Si6GeC3Sn2 (P1)

Si6GeC3Sn2 was derived from Si3Ge2Sn (Cm; itself made from Ge by substitution) by replacing 75% of the Ge by C in an ordered pattern.

The DFT code relaxed the cell in PBEsol, with the DFT code's soft PAW datasets, plane waves to 420 eV, Gaussian smearing of 0.1 eV. A copy was also relaxed with the machine-learned potential PET-OMat-S.

Computing times, on virtual CPUs of a shared Intel Xeon (Granite Rapids) server
Method | k-points | One run
PBEsol | 5×5×5 | 3 min on 1 CPU
PET-OMat-S | n/a | 1 s on 1 CPU
One run is the wall time to compute the 12-atom cell from scratch, at fixed geometry with those k-points, plus any analysis of its bands, orbitals and charges, which differs between methods.

A machine-learned potential finds that this structure, once disturbed, distorts and gains at least 11 meV per atom. The density of states is a broadened average over interpolated bands, and can be 20% or more from the value at the Fermi level itself. The formation energy's elemental references include diamond-cubic C.

The crystal is triclinic (P1). Its primitive cell in POSCAR format:
Si6GeC3Sn2
1.0
-3.8158 -2.0255 -4.7162
2.194 3.651 -4.575
2.1096 -3.826 -4.747
Si C Ge Sn
6 3 1 2
Direct
0.9476 0.0084 0.0281
0.0336 0.5111 0.4725
0.0908 0.1229 0.5741
0.0477 0.624 0.0858
0.2788 0.1977 0.9677
0.3251 0.66 0.5059
0.3884 0.9754 0.397
0.312 0.5168 0.8198
0.6282 0.0741 0.286
0.6267 0.5886 0.7809
0.6692 0.0236 0.6429
0.652 0.4475 0.1892

Property | PBEsol | PET-OMat-S
Formation energy (eV/atom) | 0.373 | 0.386
Volume per atom (Å³) | 17.27 | 17.73
Bulk modulus (GPa) | 85 | 79
Density of states within 0.4 eV of E_F (states/eV per atom) | 0.17 | n/a
Shear modulus (GPa) | 47 | 45

It has no band gap in PBEsol, and the states at the Fermi level are mainly Si p and C p.

At 0 K, PBEsol finds no imaginary vibration at the zone centre. In PBEsol it is unstable against its elements.